Relaxed structures: Sn2S3Se

In Sn2S3Se, one Se atom in 4 was replaced by P, Te or I. All runs used one cell of 24 atoms, in which the atoms and the lattice relaxed.

P substituting for Se in Sn2S3Se (Imm2), 1 in 4, spin-polarized, relaxed in PBE (VASP):
24
Lattice="-7.3325 0 -0.0038 0 -7.6583 0 0.005 0 10.7491" pbc="T T T"
S -3.666 -5.831 1.281
S -3.666 -1.828 1.281
S -0.002 -5.826 1.411
S -0.002 -1.833 1.411
Sn -5.522 0 1.359
Sn -1.823 0 1.359
Sn -0.054 -5.775 4.037
Se -5.336 -3.829 4.006
Sn -0.054 -1.883 4.037
S -5.593 0 3.987
S -1.851 0 3.975
P -1.823 -3.829 4.096
S -7.291 -5.675 6.692
Sn -5.484 -3.829 6.732
Sn -1.822 -3.829 6.702
S -7.291 -1.984 6.692
S -3.67 -5.675 6.813
S -3.67 -1.983 6.813
S -1.858 -3.829 9.345
Sn -3.663 -5.692 9.396
S -5.465 -3.829 9.37
Sn -3.663 -1.966 9.396
Se -5.582 0 9.381
Se -1.745 0 9.374

Te substituting for Se in Sn2S3Se (Imm2), 1 in 4, relaxed in PBE (VASP):
24
Lattice="-7.5389 0 0.0323 0 -7.6897 0 -0.0461 0 10.6898" pbc="T T T"
S -3.752 -5.885 1.31
S -3.752 -1.805 1.31
S -7.507 -5.876 1.43
S -7.507 -1.814 1.43
Sn -5.655 0 1.374
Sn -1.843 0 1.358
Te -2.127 -3.845 3.838
Sn -7.536 -5.814 4.044
Se -5.629 -3.845 4.031
Sn -7.536 -1.876 4.044
S -5.727 0 4.009
S -1.801 0 3.975
S -0.03 -5.656 6.65
S -0.03 -2.034 6.65
Sn -1.941 -3.845 6.742
S -3.819 -5.673 6.797
Sn -5.688 -3.845 6.759
S -3.819 -2.017 6.797
S -2.003 -3.845 9.344
Se -5.741 0 9.347
Se -1.878 0 9.333
Sn -3.813 -5.746 9.377
S -5.61 -3.845 9.369
Sn -3.813 -1.944 9.377

I substituting for Se in Sn2S3Se (Imm2), 1 in 4, relaxed in PBE (VASP):
24
Lattice="-7.5307 0 0.0372 0 -7.7067 0 -0.0529 0 10.7352" pbc="T T T"
S -3.783 -5.898 1.318
S -3.783 -1.809 1.318
Sn -5.662 0 1.341
Sn -1.876 0 1.36
S -7.524 -5.886 1.454
S -7.524 -1.821 1.454
I -2.198 -3.853 3.828
Se -5.655 -3.853 4.026
S -5.623 0 4.022
S -1.8 0 4.002
Sn -7.451 -5.9 4.06
Sn -7.451 -1.807 4.06
S -0.05 -5.658 6.657
S -0.05 -2.049 6.657
S -3.781 -5.669 6.806
Sn -5.661 -3.853 6.783
S -3.781 -2.038 6.806
Sn -1.92 -3.853 6.926
Sn -3.833 -5.769 9.425
S -5.634 -3.853 9.381
Sn -3.833 -1.938 9.425
Se -5.788 0 9.355
Se -1.876 0 9.376
S -1.998 -3.853 9.467
